Relaxed structures: CaPdPtGe2

In CaPdPtGe2, every Pd atom was replaced by Zn, Ag or Au. Each began in the structure of CaPdPtGe2, and the atoms and the lattice relaxed within its symmetry.

CaPdPtGe2 (I-4m2), relaxed in optB86b-vdW (VASP):
{"group": "I-4m2", "cell": {"a": 4.31, "c": 10.145}, "sites": [["Ca", "2a", 0, 0, 0], ["Ge", "4e", 0, 0, 0.3765], ["Pd", "2c", 0, 0.5, 0.25], ["Pt", "2d", 0, 0.5, 0.75]]}

CaPdPtGe2 (I-4m2), relaxed in BLYP (SIESTA):
{"group": "I-4m2", "cell": {"a": 4.545, "c": 10.076}, "sites": [["Ca", "2a", 0, 0, 0], ["Ge", "4e", 0, 0, 0.3698], ["Pd", "2c", 0, 0.5, 0.25], ["Pt", "2d", 0, 0.5, 0.75]]}

CaZnPtGe2 (I-4m2), relaxed in PBEsol (our DFT code):
{"group": "I-4m2", "cell": {"a": 4.151, "c": 10.594}, "sites": [["Ca", "2a", 0, 0, 0], ["Ge", "4e", 0, 0, 0.3838], ["Pt", "2d", 0, 0.5, 0.75], ["Zn", "2c", 0, 0.5, 0.25]]}

CaZnPtGe2 (I-4m2), relaxed in optB86b-vdW (VASP):
{"group": "I-4m2", "cell": {"a": 4.188, "c": 10.65}, "sites": [["Ca", "2a", 0, 0, 0], ["Ge", "4e", 0, 0, 0.3838], ["Pt", "2d", 0, 0.5, 0.75], ["Zn", "2c", 0, 0.5, 0.25]]}

CaZnPtGe2 (I-4m2), relaxed in BLYP (SIESTA):
{"group": "I-4m2", "cell": {"a": 4.339, "c": 10.804}, "sites": [["Ca", "2a", 0, 0, 0], ["Ge", "4e", 0, 0, 0.3815], ["Pt", "2d", 0, 0.5, 0.75], ["Zn", "2c", 0, 0.5, 0.25]]}

CaAgPtGe2 (I-4m2), relaxed in optB86b-vdW (VASP):
{"group": "I-4m2", "cell": {"a": 4.369, "c": 10.254}, "sites": [["Ag", "2c", 0, 0.5, 0.25], ["Ca", "2a", 0, 0, 0], ["Ge", "4e", 0, 0, 0.3795], ["Pt", "2d", 0, 0.5, 0.75]]}

CaAgPtGe2 (I-4m2), relaxed in r2SCAN (our DFT code):
{"group": "I-4m2", "cell": {"a": 4.357, "c": 10.281}, "sites": [["Ag", "2c", 0, 0.5, 0.25], ["Ca", "2a", 0, 0, 0], ["Ge", "4e", 0, 0, 0.3798], ["Pt", "2d", 0, 0.5, 0.75]]}

CaAgPtGe2 (I-4m2), relaxed in BLYP (SIESTA):
{"group": "I-4m2", "cell": {"a": 4.55, "c": 10.36}, "sites": [["Ag", "2c", 0, 0.5, 0.25], ["Ca", "2a", 0, 0, 0], ["Ge", "4e", 0, 0, 0.3769], ["Pt", "2d", 0, 0.5, 0.75]]}

CaAuPtGe2 (I-4m2), unstable to distortion according to a learned potential, relaxed in optB86b-vdW (VASP):
{"group": "I-4m2", "cell": {"a": 4.449, "c": 10.017}, "sites": [["Au", "2c", 0, 0.5, 0.25], ["Ca", "2a", 0, 0, 0], ["Ge", "4e", 0, 0, 0.3756], ["Pt", "2d", 0, 0.5, 0.75]]}

CaAuPtGe2 (I-4m2), unstable to distortion according to a learned potential, relaxed in r2SCAN (our DFT code):
{"group": "I-4m2", "cell": {"a": 4.425, "c": 10.061}, "sites": [["Au", "2c", 0, 0.5, 0.25], ["Ca", "2a", 0, 0, 0], ["Ge", "4e", 0, 0, 0.3759], ["Pt", "2d", 0, 0.5, 0.75]]}

CaAuPtGe2 (I-4m2), unstable to distortion according to a learned potential, relaxed in BLYP (SIESTA):
{"group": "I-4m2", "cell": {"a": 4.643, "c": 10.112}, "sites": [["Au", "2c", 0, 0.5, 0.25], ["Ca", "2a", 0, 0, 0], ["Ge", "4e", 0, 0, 0.3721], ["Pt", "2d", 0, 0.5, 0.75]]}
